Relaxed structures: MgAl2GeN4

In MgAl2GeN4, every Al atom was replaced by Ga or In. Each began in the structure of MgAl2GeN4, and the atoms and the lattice relaxed within its symmetry.

MgAl2GeN4 (I-42m), relaxed in PBEsol (VASP):
{"group": "I-42m", "cell": {"a": 4.512, "c": 8.716}, "sites": [["Al", "4d", 0, 0.5, 0.25], ["Ge", "2b", 0, 0, 0.5], ["Mg", "2a", 0, 0, 0], ["N", "8i", 0.2318, 0.2318, 0.6313]]}

MgAl2GeN4 (I-42m), relaxed in LAK (VASP):
{"group": "I-42m", "cell": {"a": 4.51, "c": 8.768}, "sites": [["Al", "4d", 0, 0.5, 0.25], ["Ge", "2b", 0, 0, 0.5], ["Mg", "2a", 0, 0, 0], ["N", "8i", 0.2327, 0.2327, 0.6314]]}

MgAl2GeN4 (I-42m), relaxed in OFR2 (VASP):
{"group": "I-42m", "cell": {"a": 4.506, "c": 8.735}, "sites": [["Al", "4d", 0, 0.5, 0.25], ["Ge", "2b", 0, 0, 0.5], ["Mg", "2a", 0, 0, 0], ["N", "8i", 0.2329, 0.2329, 0.6313]]}

MgGa2GeN4 (I-42m), relaxed in LDA (Quantum ESPRESSO):
{"group": "I-42m", "cell": {"a": 4.539, "c": 8.747}, "sites": [["Ga", "4d", 0, 0.5, 0.25], ["Ge", "2b", 0, 0, 0.5], ["Mg", "2a", 0, 0, 0], ["N", "8i", 0.2324, 0.2324, 0.626]]}

MgGa2GeN4 (I-42m), relaxed in OFR2 (VASP):
{"group": "I-42m", "cell": {"a": 4.574, "c": 8.829}, "sites": [["Ga", "4d", 0, 0.5, 0.25], ["Ge", "2b", 0, 0, 0.5], ["Mg", "2a", 0, 0, 0], ["N", "8i", 0.2333, 0.2333, 0.6259]]}

MgIn2GeN4 (I-42m), relaxed in LAK (VASP):
{"group": "I-42m", "cell": {"a": 4.875, "c": 9.415}, "sites": [["Ge", "2b", 0, 0, 0.5], ["In", "4d", 0, 0.5, 0.25], ["Mg", "2a", 0, 0, 0], ["N", "8i", 0.2299, 0.2299, 0.6104]]}

MgIn2GeN4 (I-42m), relaxed in OFR2 (VASP):
{"group": "I-42m", "cell": {"a": 4.836, "c": 9.305}, "sites": [["Ge", "2b", 0, 0, 0.5], ["In", "4d", 0, 0.5, 0.25], ["Mg", "2a", 0, 0, 0], ["N", "8i", 0.2312, 0.2312, 0.6107]]}

MgGa2GeN4 (I-42m), held on the lattice of MgAl2GeN4, relaxed in r2SCAN (VASP):
{"group": "I-42m", "cell": {"a": 4.498, "c": 8.72}, "sites": [["Ga", "4d", 0, 0.5, 0.25], ["Ge", "2b", 0, 0, 0.5], ["Mg", "2a", 0, 0, 0], ["N", "8i", 0.2335, 0.2335, 0.6254]]}

MgGa2GeN4 (I-42m), held on the lattice of MgAl2GeN4, relaxed in PBEsol (VASP):
{"group": "I-42m", "cell": {"a": 4.512, "c": 8.716}, "sites": [["Ga", "4d", 0, 0.5, 0.25], ["Ge", "2b", 0, 0, 0.5], ["Mg", "2a", 0, 0, 0], ["N", "8i", 0.2331, 0.2331, 0.6259]]}

MgGa2GeN4 (I-42m), held on the lattice of MgAl2GeN4, relaxed in LDA (Quantum ESPRESSO):
{"group": "I-42m", "cell": {"a": 4.476, "c": 8.659}, "sites": [["Ga", "4d", 0, 0.5, 0.25], ["Ge", "2b", 0, 0, 0.5], ["Mg", "2a", 0, 0, 0], ["N", "8i", 0.2334, 0.2334, 0.6259]]}

MgGa2GeN4 (I-42m), held on the lattice of MgAl2GeN4, relaxed in OFR2 (VASP):
{"group": "I-42m", "cell": {"a": 4.507, "c": 8.735}, "sites": [["Ga", "4d", 0, 0.5, 0.25], ["Ge", "2b", 0, 0, 0.5], ["Mg", "2a", 0, 0, 0], ["N", "8i", 0.2342, 0.2342, 0.6257]]}
